Computed properties of Zr4Cr3N7 (C2/m)

The starting structure is that of ZrN (Fm-3m), with 3/7 of the Zr replaced by Cr in one ordered arrangement.

The geometry is from PBEsol (VASP, 520 eV cutoff) under symmetry constraints. Single-point runs followed with the hybrid HSE06 (VASP). Values from the machine-learned potential MACE-MPA-0 follow a separate relaxation.

Computing times, on virtual CPUs of a shared Intel Xeon server
Method | k-points | One run
PBEsol (VASP) | 7×7×4 | 3.2 min on 8 CPUs
r2SCAN+rVV10 (VASP) | 7×7×4 | 4 min on 16 CPUs
HSE06 (VASP) | 4×4×3 | 92 min on 16 CPUs
MACE-MPA-0 | n/a | under 1 s on 1 CPU
One run is the wall time to compute the 14-atom cell from scratch, at fixed geometry with those k-points, plus any analysis of its bands, orbitals and charges, which differs between methods.

The spins were started parallel, and another order may lie lower. The k-mesh alone can make changes of about 3% in the density of states, so its trend here is hardly resolved.

The crystal is monoclinic (C2/m). Its primitive cell in POSCAR format:
Zr4Cr3N7
1.0
4.8404 -2.2215 0.0012
4.8404 2.2215 0.0012
-1.0419 0 6.8991
N Cr Zr
7 3 4
Direct
0.8488 0.8488 0.5663
0.1512 0.1512 0.4337
0.437 0.437 0.2932
0.7068 0.7068 0.1458
0 0 0
0.2932 0.2932 0.8542
0.563 0.563 0.7068
0.5 0.5 0
0.3558 0.3558 0.575
0.6442 0.6442 0.425
0.2158 0.2158 0.1507
0.7842 0.7842 0.8493
0.0691 0.0691 0.7088
0.9309 0.9309 0.2912

Method | Formation energy (eV/atom) | Spin moment per atom (μB) | Volume per atom (Å³) | Bulk modulus (GPa)
PBEsol | −1.303 | 0.51 | 10.60 | n/a
HSE06 | n/a | 0.57 | n/a | n/a
MACE-MPA-0 | −1.131 | n/a | 10.73 | 219

It has no band gap in PBEsol, and the states at the Fermi level are mainly Cr d and Zr d.

At 0 K, MACE-MPA-0 finds no imaginary vibration in a supercell of 56 atoms.